Crystal record: Hf4Si3Ge (Pm)

Hf4Si3Ge was modelled from HfSi (Pnma) by replacing 25% of the Si by Ge in an ordered pattern.

r2SCAN: meta-GGA DFT (our DFT code), gave the structure
PBEsol: plane-wave DFT (our DFT code), relaxed for itself
PET-OMat-S: machine-learned potential, relaxed for itself

Computing times, on virtual CPUs of a shared AMD EPYC server
Method | k-points | One run
r2SCAN (our DFT code) | 5×9×7 | 1.9 min on 1 CPU
PBEsol (our DFT code) | 5×9×7 | 1.8 min on 1 CPU
SCAN (VASP) | 5×9×7 | not given
PET-OMat-S | n/a | under 1 s on 1 CPU
One run is the wall time to compute the 8-atom cell from scratch, at fixed geometry with those k-points, plus any analysis of its bands, orbitals and charges, which differs between methods.

The density of states is a broadened average over interpolated bands, and can be 20% or more from the value at the Fermi level itself.

The crystal is monoclinic (Pm). Its primitive cell in JSON:
{"lattice_angstrom": [[6.9045, 0.0, 0.0031], [0.0, 3.7984, 0.0], [0.0023, 0.0, 5.2507]], "species": ["Ge", "Si", "Si", "Si", "Hf", "Hf", "Hf", "Hf"], "fractional": [[0.0457, 0.25, 0.6474], [0.9534, 0.75, 0.3507], [0.4572, 0.75, 0.1373], [0.5422, 0.25, 0.8621], [0.1792, 0.25, 0.1314], [0.818, 0.75, 0.8733], [0.331, 0.75, 0.6242], [0.6732, 0.25, 0.3737]]}

At 0 K, r2SCAN finds no imaginary vibration at the zone centre. Its r2SCAN energy of mixing from HfSi and HfGe in the Pnma structure is +5 meV/atom.

Property | r2SCAN | PBEsol | PET-OMat-S
Formation energy (eV/atom) | −0.811 | −0.853 | −0.758
Volume per atom (Å³) | 17.21 | 16.95 | 17.49
Bulk modulus (GPa) | n/a | 155 | 144
Density of states within 0.4 eV of E_F (states/eV per atom) | 0.25 | 0.27 | n/a
Shear modulus (GPa) | n/a | 96 | 83
Debye temperature from elasticity (K) | n/a | 385 | 361

It has no band gap in r2SCAN, and the states at the Fermi level are mainly Hf d.